Relaxed structures: PVO4

A uniaxial stress strained PVO4 along [100]. Positive strain is tensile. The atoms and the rest of the lattice relaxed, so that the only stress is the imposed one.

PVO4 (Cmcm), spin-polarized, not the ground state, relaxed in PBE:
{"group": "Cmcm", "cell": {"a": 5.26, "b": 7.893, "c": 6.424}, "sites": [["O", "8f", 0, 0.2588, 0.5504], ["O", "8g", 0.2453, 0.0367, 0.75], ["P", "4c", 0, 0.1521, 0.75], ["V", "4b", 0, 0.5, 0]]}

PVO4 (Cmcm), -1.2% uniaxial strain along [100], spin-polarized, not the ground state, relaxed in PBE:
{"group": "Cmcm", "cell": {"a": 5.197, "b": 7.93, "c": 6.457}, "sites": [["O", "8f", 0, 0.26, 0.5515], ["O", "8g", 0.2464, 0.0378, 0.75], ["P", "4c", 0, 0.1539, 0.75], ["V", "4b", 0, 0.5, 0]]}

PVO4 (Cmcm), -2.4% uniaxial strain along [100], spin-polarized, not the ground state, relaxed in PBE:
{"group": "Cmcm", "cell": {"a": 5.134, "b": 7.969, "c": 6.49}, "sites": [["O", "8f", 0, 0.2613, 0.5528], ["O", "8g", 0.2475, 0.0391, 0.75], ["P", "4c", 0, 0.1557, 0.75], ["V", "4b", 0, 0.5, 0]]}

PVO4 (Cmcm), -3.6% uniaxial strain along [100], spin-polarized, not the ground state, relaxed in PBE:
{"group": "Cmcm", "cell": {"a": 5.071, "b": 8.011, "c": 6.523}, "sites": [["O", "8f", 0, 0.2628, 0.554], ["O", "8g", 0.2486, 0.0404, 0.75], ["P", "4c", 0, 0.1577, 0.75], ["V", "4b", 0, 0.5, 0]]}

PVO4 (Cmcm), -3.6% uniaxial strain along [100], other dimensions held, spin-polarized, not the ground state, relaxed in PBE:
{"group": "Cmcm", "cell": {"a": 5.071, "b": 7.893, "c": 6.424}, "sites": [["O", "8f", 0, 0.2589, 0.5502], ["O", "8g", 0.2484, 0.0354, 0.75], ["P", "4c", 0, 0.154, 0.75], ["V", "4b", 0, 0.5, 0]]}
